Relaxed structures: KCd4P3

In KCd4P3, every K atom was replaced by Na, Rb or Cs. Each began in the structure of KCd4P3, and the atoms and the lattice relaxed within its symmetry.

KCd4P3 (R-3m), relaxed in LDA (VASP):
{"group": "R-3m", "cell": {"a": 4.294, "c": 34.439}, "sites": [["Cd", "6c", 0, 0, 0.09], ["Cd", "6c", 0, 0, 0.3019], ["K", "3b", 0, 0, 0.5], ["P", "3a", 0, 0, 0], ["P", "6c", 0, 0, 0.2279]]}

NaCd4P3 (R-3m), unstable to distortion according to a learned potential, relaxed in PBEsol (our DFT code):
{"group": "R-3m", "cell": {"a": 4.312, "c": 32.937}, "sites": [["Cd", "6c", 0, 0, 0.0967], ["Cd", "6c", 0, 0, 0.2997], ["Na", "3b", 0, 0, 0.5], ["P", "3a", 0, 0, 0], ["P", "6c", 0, 0, 0.2217]]}

NaCd4P3 (R-3m), unstable to distortion according to a learned potential, relaxed in LDA (VASP):
{"group": "R-3m", "cell": {"a": 4.279, "c": 32.333}, "sites": [["Cd", "6c", 0, 0, 0.097], ["Cd", "6c", 0, 0, 0.2994], ["Na", "3b", 0, 0, 0.5], ["P", "3a", 0, 0, 0], ["P", "6c", 0, 0, 0.2204]]}

RbCd4P3 (R-3m), relaxed in PBEsol (our DFT code):
{"group": "R-3m", "cell": {"a": 4.337, "c": 36.064}, "sites": [["Cd", "6c", 0, 0, 0.087], ["Cd", "6c", 0, 0, 0.3031], ["P", "3a", 0, 0, 0], ["P", "6c", 0, 0, 0.232], ["Rb", "3b", 0, 0, 0.5]]}

RbCd4P3 (R-3m), relaxed in LDA (VASP):
{"group": "R-3m", "cell": {"a": 4.304, "c": 35.45}, "sites": [["Cd", "6c", 0, 0, 0.0871], ["Cd", "6c", 0, 0, 0.303], ["P", "3a", 0, 0, 0], ["P", "6c", 0, 0, 0.2312], ["Rb", "3b", 0, 0, 0.5]]}

CsCd4P3 (R-3m), relaxed in LDA (VASP):
{"group": "R-3m", "cell": {"a": 4.311, "c": 36.599}, "sites": [["Cd", "6c", 0, 0, 0.084], ["Cd", "6c", 0, 0, 0.3041], ["Cs", "3b", 0, 0, 0.5], ["P", "3a", 0, 0, 0], ["P", "6c", 0, 0, 0.2346]]}

RbCd4P3 (R-3m), held on the lattice of KCd4P3, relaxed in PBEsol (our DFT code):
{"group": "R-3m", "cell": {"a": 4.328, "c": 35.112}, "sites": [["Cd", "6c", 0, 0, 0.0873], ["Cd", "6c", 0, 0, 0.3031], ["P", "3a", 0, 0, 0], ["P", "6c", 0, 0, 0.2307], ["Rb", "3b", 0, 0, 0.5]]}

RbCd4P3 (R-3m), held on the lattice of KCd4P3, relaxed in LDA (VASP):
{"group": "R-3m", "cell": {"a": 4.294, "c": 34.439}, "sites": [["Cd", "6c", 0, 0, 0.0874], ["Cd", "6c", 0, 0, 0.3031], ["P", "3a", 0, 0, 0], ["P", "6c", 0, 0, 0.2298], ["Rb", "3b", 0, 0, 0.5]]}
